Relaxed structures: Cu2HgSnSe4

In Cu2HgSnSe4, one Sn atom in 5 was replaced by In or Bi. All runs used one cell of 40 atoms, in which the atoms and the lattice relaxed.

Cu2HgSnSe4 (I-42m), relaxed in N12 (VASP):
{"group": "I-42m", "cell": {"a": 5.853, "c": 11.454}, "sites": [["Cu", "4d", 0, 0.5, 0.25], ["Hg", "2a", 0, 0, 0], ["Se", "8i", 0.242, 0.242, 0.6415], ["Sn", "2b", 0, 0, 0.5]]}

In substituting for Sn in Cu2HgSnSe4 (I-42m), 1 in 5, relaxed in r2SCAN (our DFT code):
{"group": "I-4", "cell": {"a": 13.089, "c": 11.513}, "sites": [["Cu", "2c", 0, 0.5, 0.25], ["Cu", "2d", 0, 0.5, 0.75], ["Cu", "8g", 0.0994, 0.2013, 0.751], ["Cu", "8g", 0.1007, 0.2002, 0.2491], ["Hg", "2a", 0, 0, 0], ["Hg", "8g", 0.0978, 0.7052, 0.5031], ["In", "2b", 0, 0, 0.5], ["Se", "8g", 0.046, 0.3498, 0.8604], ["Se", "8g", 0.0485, 0.8546, 0.6445], ["Se", "8g", 0.0518, 0.8455, 0.1415], ["Se", "8g", 0.0539, 0.351, 0.358], ["Se", "8g", 0.2473, 0.748, 0.8592], ["Sn", "8g", 0.1006, 0.6996, 0.9999]]}

In substituting for Sn in Cu2HgSnSe4 (I-42m), 1 in 5, relaxed in PBEsol (our DFT code):
{"group": "I-4", "cell": {"a": 12.974, "c": 11.447}, "sites": [["Cu", "2c", 0, 0.5, 0.25], ["Cu", "2d", 0, 0.5, 0.75], ["Cu", "8g", 0.0993, 0.2013, 0.7511], ["Cu", "8g", 0.1008, 0.2001, 0.249], ["Hg", "2a", 0, 0, 0], ["Hg", "8g", 0.098, 0.7043, 0.5024], ["In", "2b", 0, 0, 0.5], ["Se", "8g", 0.0473, 0.3502, 0.8587], ["Se", "8g", 0.0488, 0.8536, 0.6452], ["Se", "8g", 0.0513, 0.8469, 0.1433], ["Se", "8g", 0.0528, 0.3506, 0.3564], ["Se", "8g", 0.2484, 0.2513, 0.6425], ["Sn", "8g", 0.1007, 0.6998, 0]]}

In substituting for Sn in Cu2HgSnSe4 (I-42m), 1 in 5, relaxed in N12 (VASP):
{"group": "I-4", "cell": {"a": 13.068, "c": 11.466}, "sites": [["Cu", "2c", 0, 0.5, 0.25], ["Cu", "2d", 0, 0.5, 0.75], ["Cu", "8g", 0.0992, 0.201, 0.7506], ["Cu", "8g", 0.1009, 0.2, 0.2494], ["Hg", "2a", 0, 0, 0], ["Hg", "8g", 0.098, 0.7045, 0.503], ["In", "2b", 0, 0, 0.5], ["Se", "8g", 0.0455, 0.3495, 0.8604], ["Se", "8g", 0.0484, 0.8548, 0.6438], ["Se", "8g", 0.0518, 0.8452, 0.1415], ["Se", "8g", 0.0544, 0.3512, 0.3584], ["Se", "8g", 0.2469, 0.7479, 0.8595], ["Sn", "8g", 0.1006, 0.6998, 0]]}

Bi substituting for Sn in Cu2HgSnSe4 (I-42m), 1 in 5, relaxed in r2SCAN (our DFT code):
{"group": "I-4", "cell": {"a": 13.12, "c": 11.593}, "sites": [["Bi", "2b", 0, 0, 0.5], ["Cu", "2c", 0, 0.5, 0.25], ["Cu", "2d", 0, 0.5, 0.75], ["Cu", "8g", 0.1005, 0.2026, 0.7553], ["Cu", "8g", 0.1012, 0.2034, 0.2444], ["Hg", "2a", 0, 0, 0], ["Hg", "8g", 0.0956, 0.7057, 0.503], ["Se", "8g", 0.0461, 0.3515, 0.8622], ["Se", "8g", 0.0518, 0.8471, 0.6569], ["Se", "8g", 0.0519, 0.8448, 0.1398], ["Se", "8g", 0.0539, 0.3511, 0.3572], ["Se", "8g", 0.2462, 0.2504, 0.6389], ["Sn", "8g", 0.1012, 0.6985, 0.9996]]}

Bi substituting for Sn in Cu2HgSnSe4 (I-42m), 1 in 5, relaxed in PBEsol (our DFT code):
{"group": "I-4", "cell": {"a": 13.01, "c": 11.513}, "sites": [["Bi", "2b", 0, 0, 0.5], ["Cu", "2c", 0, 0.5, 0.25], ["Cu", "2d", 0, 0.5, 0.75], ["Cu", "8g", 0.1007, 0.2022, 0.7552], ["Cu", "8g", 0.1008, 0.2033, 0.2448], ["Hg", "2a", 0, 0, 0], ["Hg", "8g", 0.0963, 0.705, 0.5021], ["Se", "8g", 0.0478, 0.3518, 0.8601], ["Se", "8g", 0.0513, 0.8463, 0.1416], ["Se", "8g", 0.0519, 0.8464, 0.6572], ["Se", "8g", 0.0526, 0.3508, 0.3557], ["Se", "8g", 0.2469, 0.2494, 0.6413], ["Sn", "8g", 0.101, 0.6988, 0.9994]]}

Bi substituting for Sn in Cu2HgSnSe4 (I-42m), 1 in 5, relaxed in N12 (VASP):
{"group": "I-4", "cell": {"a": 13.107, "c": 11.537}, "sites": [["Bi", "2b", 0, 0, 0.5], ["Cu", "2c", 0, 0.5, 0.25], ["Cu", "2d", 0, 0.5, 0.75], ["Cu", "8g", 0.1002, 0.2019, 0.7539], ["Cu", "8g", 0.1012, 0.2029, 0.2457], ["Hg", "2a", 0, 0, 0], ["Hg", "8g", 0.097, 0.7029, 0.5024], ["Se", "8g", 0.0449, 0.3504, 0.8613], ["Se", "8g", 0.0517, 0.8474, 0.6544], ["Se", "8g", 0.0519, 0.8448, 0.1402], ["Se", "8g", 0.0544, 0.3514, 0.3577], ["Se", "8g", 0.2466, 0.2515, 0.6392], ["Sn", "8g", 0.1012, 0.6992, 0]]}
